Relaxed structures: SnSi5C4Ge2

In SnSi5C4Ge2, one C atom in 12 (site 4 of 4) was replaced by B, N or As. All runs used one cell of 36 atoms, in which the atoms and the lattice relaxed.

B substituting for C (site 4 of 4) in SnSi5C4Ge2 (P3m1), 1 in 12, relaxed in PBE (VASP):
{"group": "P31m", "cell": {"a": 5.896, "c": 17.566}, "sites": [["B", "1a", 0, 0, 0.1838], ["C", "2b", "1/3", "2/3", 0.1849], ["C", "3c", 0, 0.3328, 0.839], ["C", "3c", 0, 0.3374, 0.3266], ["C", "3c", 0, 0.6676, 0.466], ["Ge", "1a", 0, 0, 0.6632], ["Ge", "2b", "1/3", "2/3", 0.6631], ["Ge", "3c", 0, 0.6634, 0.0066], ["Si", "1a", 0, 0, 0.0725], ["Si", "2b", "1/3", "2/3", 0.0775], ["Si", "3c", 0, 0.3331, 0.7302], ["Si", "3c", 0, 0.3379, 0.2169], ["Si", "3c", 0, 0.6645, 0.8703], ["Si", "3c", 0, 0.6667, 0.3587], ["Sn", "1a", 0, 0, 0.5128], ["Sn", "2b", "1/3", "2/3", 0.512]]}

N substituting for C (site 4 of 4) in SnSi5C4Ge2 (P3m1), 1 in 12, relaxed in PBE (VASP):
{"group": "P31m", "cell": {"a": 5.902, "c": 17.383}, "sites": [["C", "2b", "1/3", "2/3", 0.1835], ["C", "3c", 0, 0.3318, 0.3241], ["C", "3c", 0, 0.333, 0.8409], ["C", "3c", 0, 0.6662, 0.4643], ["Ge", "1a", 0, 0, 0.6636], ["Ge", "2b", "1/3", "2/3", 0.6641], ["Ge", "3c", 0, 0.6717, 0.0092], ["N", "1a", 0, 0, 0.1848], ["Si", "1a", 0, 0, 0.0798], ["Si", "2b", "1/3", "2/3", 0.0744], ["Si", "3c", 0, 0.3327, 0.7309], ["Si", "3c", 0, 0.3457, 0.2161], ["Si", "3c", 0, 0.6673, 0.8715], ["Si", "3c", 0, 0.6676, 0.3569], ["Sn", "1a", 0, 0, 0.5118], ["Sn", "2b", "1/3", "2/3", 0.5121]]}

As substituting for C (site 4 of 4) in SnSi5C4Ge2 (P3m1), 1 in 12, relaxed in PBE (VASP):
{"group": "P31m", "cell": {"a": 6.01, "c": 17.489}, "sites": [["As", "1a", 0, 0, 0.178], ["C", "2b", "1/3", "2/3", 0.1864], ["C", "3c", 0, 0.3321, 0.8376], ["C", "3c", 0, 0.3389, 0.3296], ["C", "3c", 0, 0.6682, 0.4685], ["Ge", "1a", 0, 0, 0.6649], ["Ge", "2b", "1/3", "2/3", 0.6652], ["Ge", "3c", 0, 0.6436, 0.0051], ["Si", "1a", 0, 0, 0.0455], ["Si", "2b", "1/3", "2/3", 0.0761], ["Si", "3c", 0, 0.3323, 0.7282], ["Si", "3c", 0, 0.3813, 0.2226], ["Si", "3c", 0, 0.6609, 0.8679], ["Si", "3c", 0, 0.6687, 0.3617], ["Sn", "1a", 0, 0, 0.5148], ["Sn", "2b", "1/3", "2/3", 0.5139]]}
